Relaxed structures: SnGeO4

Biaxial strain was applied to SnGeO4 in the (001) plane. Positive strain is tensile. The atoms and the rest of the lattice relaxed, so that the only stress is the imposed one.

SnGeO4 (I-4m2), relaxed in SG4 (VASP):
{"group": "I-4m2", "cell": {"a": 3.877, "c": 9.707}, "sites": [["Ge", "2a", 0, 0, 0], ["O", "4e", 0, 0, 0.1919], ["O", "4f", 0, 0.5, 0.535], ["Sn", "2d", 0, 0.5, 0.75]]}

SnGeO4 (I-4m2), -0.8% biaxial strain in the (001) plane, relaxed in r2SCAN (VASP):
{"group": "I-4m2", "cell": {"a": 3.833, "c": 9.771}, "sites": [["Ge", "2a", 0, 0, 0], ["O", "4e", 0, 0, 0.1915], ["O", "4f", 0, 0.5, 0.5349], ["Sn", "2d", 0, 0.5, 0.75]]}

SnGeO4 (I-4m2), -0.8% biaxial strain in the (001) plane, relaxed in PBEsol (Quantum ESPRESSO):
{"group": "I-4m2", "cell": {"a": 3.846, "c": 9.811}, "sites": [["Ge", "2a", 0, 0, 0], ["O", "4e", 0, 0, 0.1905], ["O", "4f", 0, 0.5, 0.5358], ["Sn", "2d", 0, 0.5, 0.75]]}

SnGeO4 (I-4m2), -0.8% biaxial strain in the (001) plane, relaxed in SG4 (VASP):
{"group": "I-4m2", "cell": {"a": 3.846, "c": 9.793}, "sites": [["Ge", "2a", 0, 0, 0], ["O", "4e", 0, 0, 0.191], ["O", "4f", 0, 0.5, 0.5357], ["Sn", "2d", 0, 0.5, 0.75]]}

SnGeO4 (I-4m2), -1.6% biaxial strain in the (001) plane, relaxed in r2SCAN (VASP):
{"group": "I-4m2", "cell": {"a": 3.802, "c": 9.864}, "sites": [["Ge", "2a", 0, 0, 0], ["O", "4e", 0, 0, 0.1904], ["O", "4f", 0, 0.5, 0.5356], ["Sn", "2d", 0, 0.5, 0.75]]}

SnGeO4 (I-4m2), -1.6% biaxial strain in the (001) plane, relaxed in PBEsol (Quantum ESPRESSO):
{"group": "I-4m2", "cell": {"a": 3.815, "c": 9.903}, "sites": [["Ge", "2a", 0, 0, 0], ["O", "4e", 0, 0, 0.1895], ["O", "4f", 0, 0.5, 0.5365], ["Sn", "2d", 0, 0.5, 0.75]]}

SnGeO4 (I-4m2), -1.6% biaxial strain in the (001) plane, relaxed in SG4 (VASP):
{"group": "I-4m2", "cell": {"a": 3.815, "c": 9.886}, "sites": [["Ge", "2a", 0, 0, 0], ["O", "4e", 0, 0, 0.1899], ["O", "4f", 0, 0.5, 0.5364], ["Sn", "2d", 0, 0.5, 0.75]]}

SnGeO4 (I-4m2), -2.4% biaxial strain in the (001) plane, relaxed in r2SCAN (VASP):
{"group": "I-4m2", "cell": {"a": 3.771, "c": 9.965}, "sites": [["Ge", "2a", 0, 0, 0], ["O", "4e", 0, 0, 0.1893], ["O", "4f", 0, 0.5, 0.5363], ["Sn", "2d", 0, 0.5, 0.75]]}

SnGeO4 (I-4m2), -2.4% biaxial strain in the (001) plane, relaxed in PBEsol (Quantum ESPRESSO):
{"group": "I-4m2", "cell": {"a": 3.784, "c": 10.003}, "sites": [["Ge", "2a", 0, 0, 0], ["O", "4e", 0, 0, 0.1884], ["O", "4f", 0, 0.5, 0.5373], ["Sn", "2d", 0, 0.5, 0.75]]}

SnGeO4 (I-4m2), -2.4% biaxial strain in the (001) plane, relaxed in SG4 (VASP):
{"group": "I-4m2", "cell": {"a": 3.784, "c": 9.985}, "sites": [["Ge", "2a", 0, 0, 0], ["O", "4e", 0, 0, 0.1888], ["O", "4f", 0, 0.5, 0.5372], ["Sn", "2d", 0, 0.5, 0.75]]}

SnGeO4 (I-4m2), -2.4% biaxial strain in the (001) plane, other dimensions held, relaxed in r2SCAN (VASP):
{"group": "I-4m2", "cell": {"a": 3.771, "c": 9.685}, "sites": [["Ge", "2a", 0, 0, 0], ["O", "4e", 0, 0, 0.192], ["O", "4f", 0, 0.5, 0.5332], ["Sn", "2d", 0, 0.5, 0.75]]}

SnGeO4 (I-4m2), -2.4% biaxial strain in the (001) plane, other dimensions held, relaxed in PBEsol (Quantum ESPRESSO):
{"group": "I-4m2", "cell": {"a": 3.784, "c": 9.723}, "sites": [["Ge", "2a", 0, 0, 0], ["O", "4e", 0, 0, 0.1911], ["O", "4f", 0, 0.5, 0.5342], ["Sn", "2d", 0, 0.5, 0.75]]}

SnGeO4 (I-4m2), -2.4% biaxial strain in the (001) plane, other dimensions held, relaxed in SG4 (VASP):
{"group": "I-4m2", "cell": {"a": 3.784, "c": 9.707}, "sites": [["Ge", "2a", 0, 0, 0], ["O", "4e", 0, 0, 0.1915], ["O", "4f", 0, 0.5, 0.5341], ["Sn", "2d", 0, 0.5, 0.75]]}
